Relaxed structures: C4N5S3

Biaxial strain was applied to C4N5S3 in the (100) plane. Positive strain is tensile. The atoms and the rest of the lattice relaxed, so that the only stress is the imposed one.

C4N5S3 (P-1), -1% biaxial strain in the (100) plane, relaxed in r2SCAN+D3(BJ):
{"group": "P-1", "cell": {"a": 4.195, "b": 8.318, "c": 9.813, "alpha": 69.95, "beta": 88.46, "gamma": 86.26}, "sites": [["C", "2i", 0.1898, 0.7852, 0.6685], ["C", "2i", 0.311, 0.6593, 0.8011], ["C", "2i", 0.422, 0.1401, 0.154], ["C", "2i", 0.4502, 0.9869, 0.7142], ["N", "2i", 0.0369, 0.4983, 0.3156], ["N", "2i", 0.229, 0.076, 0.0821], ["N", "2i", 0.2558, 0.9484, 0.6244], ["N", "2i", 0.4537, 0.8559, 0.3086], ["N", "2i", 0.4936, 0.3059, 0.1103], ["S", "2i", 0.0474, 0.3011, 0.4266], ["S", "2i", 0.1741, 0.4591, 0.8301], ["S", "2i", 0.2227, 0.8718, 0.1743]]}

C4N5S3 (P-1), -1% biaxial strain in the (100) plane, relaxed in rVV10:
{"group": "P-1", "cell": {"a": 4.217, "b": 8.317, "c": 9.825, "alpha": 69.64, "beta": 88.68, "gamma": 85.71}, "sites": [["C", "2i", 0.1938, 0.786, 0.6673], ["C", "2i", 0.3154, 0.6588, 0.8013], ["C", "2i", 0.4187, 0.1394, 0.1532], ["C", "2i", 0.4525, 0.9893, 0.7133], ["N", "2i", 0.0315, 0.4998, 0.317], ["N", "2i", 0.2261, 0.0763, 0.0799], ["N", "2i", 0.2582, 0.9507, 0.6226], ["N", "2i", 0.4533, 0.8521, 0.3107], ["N", "2i", 0.4899, 0.3067, 0.109], ["S", "2i", 0.0429, 0.2994, 0.4304], ["S", "2i", 0.1799, 0.4562, 0.8321], ["S", "2i", 0.2203, 0.8682, 0.1739]]}

C4N5S3 (P-1), +1% biaxial strain in the (100) plane, relaxed in r2SCAN+D3(BJ):
{"group": "P-1", "cell": {"a": 4.117, "b": 8.487, "c": 10.011, "alpha": 69.95, "beta": 88.8, "gamma": 86.75}, "sites": [["C", "2i", 0.192, 0.7843, 0.669], ["C", "2i", 0.3121, 0.6616, 0.7999], ["C", "2i", 0.4208, 0.1403, 0.1541], ["C", "2i", 0.4525, 0.9833, 0.7155], ["N", "2i", 0.0367, 0.4949, 0.3171], ["N", "2i", 0.2284, 0.0763, 0.0822], ["N", "2i", 0.2582, 0.9446, 0.6261], ["N", "2i", 0.451, 0.8621, 0.3063], ["N", "2i", 0.4929, 0.3034, 0.1117], ["S", "2i", 0.0439, 0.3016, 0.4262], ["S", "2i", 0.1744, 0.4646, 0.8271], ["S", "2i", 0.2208, 0.8761, 0.1731]]}

C4N5S3 (P-1), +1% biaxial strain in the (100) plane, relaxed in rVV10:
{"group": "P-1", "cell": {"a": 4.125, "b": 8.486, "c": 10.024, "alpha": 69.64, "beta": 89.07, "gamma": 86.24}, "sites": [["C", "2i", 0.1966, 0.7848, 0.6674], ["C", "2i", 0.3176, 0.6607, 0.7999], ["C", "2i", 0.4165, 0.1399, 0.1533], ["C", "2i", 0.4553, 0.9854, 0.7147], ["N", "2i", 0.0306, 0.4968, 0.3192], ["N", "2i", 0.2244, 0.0767, 0.0798], ["N", "2i", 0.261, 0.9467, 0.6241], ["N", "2i", 0.4504, 0.8584, 0.3082], ["N", "2i", 0.4878, 0.3046, 0.1104], ["S", "2i", 0.0388, 0.3002, 0.4304], ["S", "2i", 0.1817, 0.4611, 0.8284], ["S", "2i", 0.2179, 0.8725, 0.1723]]}

C4N5S3 (P-1), +2% biaxial strain in the (100) plane, relaxed in r2SCAN+D3(BJ):
{"group": "P-1", "cell": {"a": 4.082, "b": 8.572, "c": 10.11, "alpha": 69.95, "beta": 88.99, "gamma": 87.01}, "sites": [["C", "2i", 0.1932, 0.7839, 0.6691], ["C", "2i", 0.3126, 0.6628, 0.7994], ["C", "2i", 0.4202, 0.1404, 0.1543], ["C", "2i", 0.454, 0.9816, 0.7158], ["N", "2i", 0.0368, 0.4931, 0.3176], ["N", "2i", 0.2282, 0.0763, 0.0825], ["N", "2i", 0.2598, 0.9428, 0.6267], ["N", "2i", 0.4491, 0.865, 0.3056], ["N", "2i", 0.4927, 0.302, 0.1124], ["S", "2i", 0.0421, 0.3018, 0.4259], ["S", "2i", 0.1744, 0.4674, 0.8258], ["S", "2i", 0.2196, 0.8781, 0.1729]]}

C4N5S3 (P-1), +2% biaxial strain in the (100) plane, relaxed in rVV10:
{"group": "P-1", "cell": {"a": 4.085, "b": 8.57, "c": 10.123, "alpha": 69.64, "beta": 89.3, "gamma": 86.49}, "sites": [["C", "2i", 0.1981, 0.7845, 0.6675], ["C", "2i", 0.3186, 0.6619, 0.7992], ["C", "2i", 0.4157, 0.1399, 0.1533], ["C", "2i", 0.4567, 0.9837, 0.7153], ["N", "2i", 0.03, 0.495, 0.32], ["N", "2i", 0.224, 0.0767, 0.0798], ["N", "2i", 0.2625, 0.945, 0.6248], ["N", "2i", 0.4489, 0.8614, 0.3071], ["N", "2i", 0.4871, 0.3033, 0.1111], ["S", "2i", 0.0366, 0.3004, 0.4303], ["S", "2i", 0.1825, 0.4639, 0.8268], ["S", "2i", 0.2168, 0.8745, 0.1717]]}

C4N5S3 (P-1), +2% biaxial strain in the (100) plane, other dimensions held, relaxed in r2SCAN+D3(BJ):
{"group": "P-1", "cell": {"a": 4.155, "b": 8.572, "c": 10.11, "alpha": 69.97, "beta": 88.62, "gamma": 86.4}, "sites": [["C", "2i", 0.1951, 0.7847, 0.6699], ["C", "2i", 0.3152, 0.663, 0.7994], ["C", "2i", 0.4221, 0.141, 0.155], ["C", "2i", 0.4513, 0.9817, 0.716], ["N", "2i", 0.0296, 0.4918, 0.3163], ["N", "2i", 0.2321, 0.0777, 0.0838], ["N", "2i", 0.2594, 0.9434, 0.6275], ["N", "2i", 0.4547, 0.8652, 0.3056], ["N", "2i", 0.492, 0.3025, 0.1132], ["S", "2i", 0.0385, 0.3001, 0.424], ["S", "2i", 0.18, 0.468, 0.8262], ["S", "2i", 0.2265, 0.8795, 0.1738]]}

C4N5S3 (P-1), +2% biaxial strain in the (100) plane, other dimensions held, relaxed in rVV10:
{"group": "P-1", "cell": {"a": 4.169, "b": 8.571, "c": 10.124, "alpha": 69.66, "beta": 88.85, "gamma": 85.87}, "sites": [["C", "2i", 0.2009, 0.7855, 0.6685], ["C", "2i", 0.3218, 0.6624, 0.7993], ["C", "2i", 0.4175, 0.1403, 0.1541], ["C", "2i", 0.4545, 0.984, 0.7154], ["N", "2i", 0.0212, 0.4935, 0.3186], ["N", "2i", 0.2282, 0.078, 0.0813], ["N", "2i", 0.2628, 0.9458, 0.6257], ["N", "2i", 0.454, 0.8614, 0.3071], ["N", "2i", 0.4863, 0.3035, 0.1119], ["S", "2i", 0.0315, 0.2985, 0.4284], ["S", "2i", 0.1891, 0.4647, 0.8272], ["S", "2i", 0.2236, 0.8757, 0.1727]]}
